Relaxed structures: Ba4SeTe3

In Ba4SeTe3, one Te atom in 12 (site 2 of 2) was replaced by P or Bi. All runs used one cell of 32 atoms, in which the atoms and the lattice relaxed.

P substituting for Te (site 2 of 2) in Ba4SeTe3 (Pmmm), 1 in 12, spin-polarized, relaxed in r2SCAN (doubtful: the run may have ended in a false, metastable or unconverged electronic or spin state):
{"group": "Fmm2", "cell": {"a": 13.884, "b": 19.56, "c": 19.658}, "sites": [["Ba", "8b", 0.25, 0.25, 0.2565], ["Ba", "8b", 0.25, 0.25, 0.4935], ["Ba", "8c", 0, 0.1209, 0.1286], ["Ba", "8c", 0, 0.1214, 0.3717], ["Ba", "8c", 0, 0.1251, 0.8749], ["Ba", "8c", 0, 0.1253, 0.6249], ["Ba", "8d", 0.2427, 0, 0.2564], ["Ba", "8d", 0.25, 0, 0.9935], ["P", "4a", 0, 0, 0.2518], ["Se", "16e", 0.2493, 0.1247, 0.3746], ["Te", "4a", 0, 0, 0.4992], ["Te", "4a", 0, 0, 0.7509], ["Te", "4a", 0, 0, 0.9989], ["Te", "8c", 0, 0.2495, 0.2509], ["Te", "8c", 0, 0.25, 0.4989], ["Te", "16e", 0.2496, 0.1247, 0.1253]]}

P substituting for Te (site 2 of 2) in Ba4SeTe3 (Pmmm), 1 in 12, spin-polarized, relaxed in PBEsol:
{"group": "Fmm2", "cell": {"a": 13.66, "b": 19.235, "c": 19.31}, "sites": [["Ba", "8b", 0.25, 0.25, 0.2565], ["Ba", "8b", 0.25, 0.25, 0.4934], ["Ba", "8c", 0, 0.1206, 0.1293], ["Ba", "8c", 0, 0.1213, 0.3712], ["Ba", "8c", 0, 0.1249, 0.8749], ["Ba", "8c", 0, 0.1251, 0.6249], ["Ba", "8d", 0.2423, 0, 0.2564], ["Ba", "8d", 0.2499, 0, 0.9934], ["P", "4a", 0, 0, 0.252], ["Se", "16e", 0.2495, 0.1249, 0.3748], ["Te", "4a", 0, 0, 0.499], ["Te", "4a", 0, 0, 0.7506], ["Te", "4a", 0, 0, 0.9994], ["Te", "8c", 0, 0.2498, 0.2506], ["Te", "8c", 0, 0.2499, 0.9993], ["Te", "16e", 0.2497, 0.1248, 0.1251]]}

Bi substituting for Te (site 2 of 2) in Ba4SeTe3 (Pmmm), 1 in 12, spin-polarized, relaxed in r2SCAN:
{"group": "Fmm2", "cell": {"a": 13.994, "b": 19.561, "c": 19.85}, "sites": [["Ba", "8b", 0.25, 0.25, 0.2565], ["Ba", "8b", 0.25, 0.25, 0.4936], ["Ba", "8c", 0, 0.1244, 0.378], ["Ba", "8c", 0, 0.1247, 0.1216], ["Ba", "8c", 0, 0.1258, 0.6259], ["Ba", "8c", 0, 0.1259, 0.8741], ["Ba", "8d", 0.247, 0, 0.7567], ["Ba", "8d", 0.2499, 0, 0.4935], ["Bi", "4a", 0, 0, 0.2506], ["Se", "16e", 0.249, 0.1255, 0.8754], ["Te", "4a", 0, 0, 0.5017], ["Te", "4a", 0, 0, 0.751], ["Te", "4a", 0, 0, 0.9963], ["Te", "8c", 0, 0.2466, 0.2511], ["Te", "8c", 0, 0.2498, 0.4989], ["Te", "16e", 0.2497, 0.1253, 0.6248]]}

Bi substituting for Te (site 2 of 2) in Ba4SeTe3 (Pmmm), 1 in 12, spin-polarized, relaxed in PBEsol:
{"group": "Fmm2", "cell": {"a": 13.736, "b": 19.337, "c": 19.416}, "sites": [["Ba", "8b", 0.25, 0.25, 0.2565], ["Ba", "8b", 0.25, 0.25, 0.4936], ["Ba", "8c", 0, 0.1249, 0.6251], ["Ba", "8c", 0, 0.1251, 0.875], ["Ba", "8c", 0, 0.1259, 0.3759], ["Ba", "8c", 0, 0.1265, 0.1235], ["Ba", "8d", 0.2477, 0, 0.7567], ["Ba", "8d", 0.25, 0, 0.4935], ["Bi", "4a", 0, 0, 0.25], ["Se", "16e", 0.249, 0.1254, 0.8754], ["Te", "4a", 0, 0, 0.4993], ["Te", "4a", 0, 0, 0.7509], ["Te", "4a", 0, 0, 0.9989], ["Te", "8c", 0, 0.2497, 0.4991], ["Te", "8c", 0, 0.2498, 0.7508], ["Te", "16e", 0.2497, 0.125, 0.625]]}
